Relaxed structures: LaSc2RuO6

In LaSc2RuO6, one Ru atom in 4 was replaced by Al, Ge or Sn. All runs used one cell of 40 atoms, in which the atoms and the lattice relaxed.

Al substituting for Ru in LaSc2RuO6 (R3), 1 in 4, spin-polarized, relaxed in PBEsol:
{"group": "R3", "cell": {"a": 10.839, "c": 14.443}, "sites": [["Al", "3a", 0, 0, 0.5217], ["La", "3a", 0, 0, 0.9873], ["La", "9b", 0.1689, 0.824, 0.311], ["O", "9b", 0.0025, 0.6748, 0.4575], ["O", "9b", 0.0055, 0.1637, 0.1228], ["O", "9b", 0.0118, 0.7999, 0.9492], ["O", "9b", 0.0156, 0.3026, 0.9493], ["O", "9b", 0.0397, 0.8877, 0.6138], ["O", "9b", 0.1618, 0.001, 0.4622], ["O", "9b", 0.1706, 0.4875, 0.4492], ["O", "9b", 0.1776, 0.1365, 0.2856], ["Ru", "9b", 0.1677, 0.3362, 0.8576], ["Sc", "3a", 0, 0, 0.2105], ["Sc", "3a", 0, 0, 0.7263], ["Sc", "9b", 0.1647, 0.3339, 0.5385], ["Sc", "9b", 0.1694, 0.3406, 0.0597]]}

Ge substituting for Ru in LaSc2RuO6 (R3), 1 in 4, spin-polarized, relaxed in PBEsol:
{"group": "R3", "cell": {"a": 10.844, "c": 14.491}, "sites": [["Ge", "3a", 0, 0, 0.5215], ["La", "3a", 0, 0, 0.9909], ["La", "9b", 0.1671, 0.8261, 0.3103], ["O", "9b", 0.0065, 0.66, 0.1215], ["O", "9b", 0.0093, 0.1649, 0.1243], ["O", "9b", 0.0106, 0.7999, 0.9505], ["O", "9b", 0.0138, 0.3021, 0.951], ["O", "9b", 0.0386, 0.8877, 0.6118], ["O", "9b", 0.1599, 0.0028, 0.4628], ["O", "9b", 0.1698, 0.487, 0.4474], ["O", "9b", 0.1778, 0.1347, 0.2866], ["Ru", "9b", 0.167, 0.3354, 0.8583], ["Sc", "3a", 0, 0, 0.2107], ["Sc", "3a", 0, 0, 0.7276], ["Sc", "9b", 0.1676, 0.8299, 0.0587], ["Sc", "9b", 0.1679, 0.3398, 0.5385]]}

Sn substituting for Ru in LaSc2RuO6 (R3), 1 in 4, spin-polarized, relaxed in PBEsol:
{"group": "R3", "cell": {"a": 10.935, "c": 14.471}, "sites": [["La", "3a", 0, 0, 0.9897], ["La", "9b", 0.1664, 0.8279, 0.3152], ["O", "9b", 0.0042, 0.6808, 0.4563], ["O", "9b", 0.0061, 0.1611, 0.1227], ["O", "9b", 0.0069, 0.1764, 0.4546], ["O", "9b", 0.0132, 0.8028, 0.951], ["O", "9b", 0.0143, 0.304, 0.9495], ["O", "9b", 0.0397, 0.8835, 0.614], ["O", "9b", 0.173, 0.4914, 0.4513], ["O", "9b", 0.1771, 0.1355, 0.2867], ["Ru", "9b", 0.1682, 0.8315, 0.8586], ["Sc", "3a", 0, 0, 0.2107], ["Sc", "3a", 0, 0, 0.7278], ["Sc", "9b", 0.001, 0.5007, 0.724], ["Sc", "9b", 0.1712, 0.3429, 0.5409], ["Sn", "3a", 0, 0, 0.5129]]}
